Relaxed structures: AlB2P2As

In AlB2P2As, one Al atom in 5 was replaced by Si or Sn. All runs used one cell of 30 atoms, in which the atoms and the lattice relaxed.

Si substituting for Al in AlB2P2As (Imm2), 1 in 5, relaxed in PBEsol (GPAW):
30
Lattice="3.4225 6.8096 0 6.879 -3.4219 0 -1.7283 5.1158 -7.5649" pbc="T T T"
As -0.01 5.112 -6.617
As 3.416 5.112 -6.565
As 6.866 5.122 -6.636
As 3.415 8.491 -6.636
As 6.865 8.501 -6.565
Al -0.022 3.391 -4.994
Si 3.429 3.401 -4.956
Al 6.881 3.411 -4.994
Al 3.405 6.837 -4.938
Al 6.876 6.775 -4.938
P 1.73 3.401 -3.492
P 5.128 3.401 -3.492
P 5.178 -0.017 -3.427
P 1.68 6.819 -3.427
P 5.141 6.806 -3.442
B 1.732 1.697 -2.379
B 5.14 1.7 -2.379
B 1.719 5.103 -2.379
B 5.127 5.106 -2.379
B 8.58 5.095 -2.354
P 6.874 -1.71 -1.293
P 3.44 1.696 -1.289
P 6.869 1.69 -1.289
P 3.418 5.106 -1.289
P 6.863 5.09 -1.293
B 3.429 -0.024 -0.222
B 6.862 -0.025 -0.217
B 3.429 3.401 -0.241
B 6.875 3.406 -0.217
B 3.429 6.827 -0.222

Sn substituting for Al in AlB2P2As (Imm2), 1 in 5, relaxed in PBEsol (GPAW):
30
Lattice="3.4424 6.8439 0 6.9121 -3.4357 0 -1.7349 5.1398 -7.6608" pbc="T T T"
As 3.444 5.262 -6.768
As 6.894 8.42 -6.768
As -0.008 5.137 -6.707
As 6.899 5.115 -6.704
As 3.439 8.567 -6.704
Al -0.049 3.432 -5.043
Sn 3.448 3.419 -5.04
Al 6.945 3.406 -5.043
Al 6.891 6.795 -5.011
Al 3.447 6.887 -5.011
P 5.171 -0.009 -3.476
P 1.725 6.847 -3.476
P 5.169 6.841 -3.478
P 1.613 3.425 -3.428
P 5.283 3.413 -3.428
B 1.714 1.703 -2.383
B 5.175 1.693 -2.384
B 1.721 5.146 -2.384
B 5.182 5.135 -2.383
B 8.625 5.123 -2.393
P 6.902 -1.728 -1.304
P 3.444 1.715 -1.309
P 6.904 1.701 -1.305
P 3.452 5.123 -1.309
P 6.906 5.13 -1.304
B 3.439 -0.001 -0.249
B 6.922 -0.017 -0.244
B 3.448 3.419 -0.23
B 6.886 3.42 -0.244
B 3.457 6.839 -0.249
